Relaxed structures: C10H8Cl2CuI2N2

In C10H8Cl2CuI2N2, every Cu atom was replaced by Ag or Au. Each began in the structure of C10H8Cl2CuI2N2, and the atoms and the lattice relaxed within its symmetry.

C10H8Cl2CuI2N2 (P-1), spin-polarized, relaxed in r2SCAN+D3(BJ)-ATM:
{"group": "P-1", "cell": {"a": 4.054, "b": 8.409, "c": 10.077, "alpha": 90.93, "beta": 93.71, "gamma": 99.13}, "sites": [["C", "2i", 0.3375, 0.236, 0.8497], ["C", "2i", 0.3578, 0.3545, 0.7549], ["C", "2i", 0.4301, 0.0883, 0.8194], ["C", "2i", 0.4383, 0.8124, 0.3945], ["C", "2i", 0.453, 0.9354, 0.3045], ["Cl", "2i", 0.0875, 0.3445, 0.3663], ["Cu", "1h", 0.5, 0.5, 0.5], ["H", "2i", 0.2861, 0.4711, 0.773], ["H", "2i", 0.3429, 0.8228, 0.4914], ["H", "2i", 0.3695, 0.0477, 0.3294], ["H", "2i", 0.414, 0.993, 0.8905], ["I", "2i", 0.1916, 0.2818, 0.0405], ["N", "2i", 0.4667, 0.3289, 0.6349]]}

C10H8Cl2AgI2N2 (P-1), relaxed in rVV10:
{"group": "P-1", "cell": {"a": 4.052, "b": 8.396, "c": 10.229, "alpha": 94.29, "beta": 93.01, "gamma": 98.62}, "sites": [["Ag", "1h", 0.5, 0.5, 0.5], ["C", "2i", 0.334, 0.2292, 0.8548], ["C", "2i", 0.3493, 0.3448, 0.7629], ["C", "2i", 0.4231, 0.8259, 0.3874], ["C", "2i", 0.4365, 0.0807, 0.8218], ["C", "2i", 0.4377, 0.9469, 0.3009], ["Cl", "2i", 0.0295, 0.3291, 0.3549], ["H", "2i", 0.2663, 0.4614, 0.782], ["H", "2i", 0.3187, 0.8379, 0.483], ["H", "2i", 0.3472, 0.0602, 0.3276], ["H", "2i", 0.4215, 0.9868, 0.8901], ["I", "2i", 0.1815, 0.2817, 0.047], ["N", "2i", 0.4683, 0.3154, 0.6443]]}

C10H8Cl2AgI2N2 (P-1), relaxed in r2SCAN+D3(BJ)-ATM:
{"group": "P-1", "cell": {"a": 4.052, "b": 8.455, "c": 10.229, "alpha": 93.26, "beta": 92.83, "gamma": 98.68}, "sites": [["Ag", "1h", 0.5, 0.5, 0.5], ["C", "2i", 0.3353, 0.2309, 0.8541], ["C", "2i", 0.3518, 0.346, 0.7619], ["C", "2i", 0.4328, 0.8227, 0.3878], ["C", "2i", 0.4333, 0.0839, 0.8217], ["C", "2i", 0.4466, 0.9429, 0.3008], ["Cl", "2i", 0.0443, 0.3347, 0.3587], ["H", "2i", 0.274, 0.4617, 0.7808], ["H", "2i", 0.3336, 0.8345, 0.4836], ["H", "2i", 0.3604, 0.0551, 0.3271], ["H", "2i", 0.4188, 0.991, 0.8906], ["I", "2i", 0.1856, 0.281, 0.0435], ["N", "2i", 0.4651, 0.317, 0.6437]]}

C10H8Cl2AuI2N2 (P-1), relaxed in rVV10:
{"group": "P-1", "cell": {"a": 4.082, "b": 8.396, "c": 10.254, "alpha": 92.21, "beta": 94.61, "gamma": 99.44}, "sites": [["Au", "1h", 0.5, 0.5, 0.5], ["C", "2i", 0.3332, 0.2313, 0.8499], ["C", "2i", 0.3547, 0.3493, 0.7573], ["C", "2i", 0.4263, 0.0823, 0.8195], ["C", "2i", 0.4305, 0.8209, 0.3893], ["C", "2i", 0.4509, 0.9434, 0.3013], ["Cl", "2i", 0.0429, 0.3138, 0.3436], ["H", "2i", 0.2802, 0.4667, 0.7739], ["H", "2i", 0.3294, 0.8313, 0.4838], ["H", "2i", 0.3668, 0.0569, 0.3255], ["H", "2i", 0.406, 0.9866, 0.8885], ["I", "2i", 0.1863, 0.2801, 0.0398], ["N", "2i", 0.4697, 0.3213, 0.6399]]}

C10H8Cl2AuI2N2 (P-1), relaxed in r2SCAN+D3(BJ)-ATM:
{"group": "P-1", "cell": {"a": 4.097, "b": 8.455, "c": 10.246, "alpha": 91.43, "beta": 94.43, "gamma": 100.1}, "sites": [["Au", "1h", 0.5, 0.5, 0.5], ["C", "2i", 0.3373, 0.2319, 0.8491], ["C", "2i", 0.3579, 0.3492, 0.7562], ["C", "2i", 0.4279, 0.0852, 0.8191], ["C", "2i", 0.4371, 0.8173, 0.3902], ["C", "2i", 0.455, 0.939, 0.3019], ["Cl", "2i", 0.066, 0.3197, 0.3473], ["H", "2i", 0.2871, 0.4651, 0.7728], ["H", "2i", 0.3412, 0.8267, 0.485], ["H", "2i", 0.3739, 0.0508, 0.3259], ["H", "2i", 0.4099, 0.9907, 0.8886], ["I", "2i", 0.193, 0.2778, 0.0365], ["N", "2i", 0.4676, 0.3224, 0.6391]]}
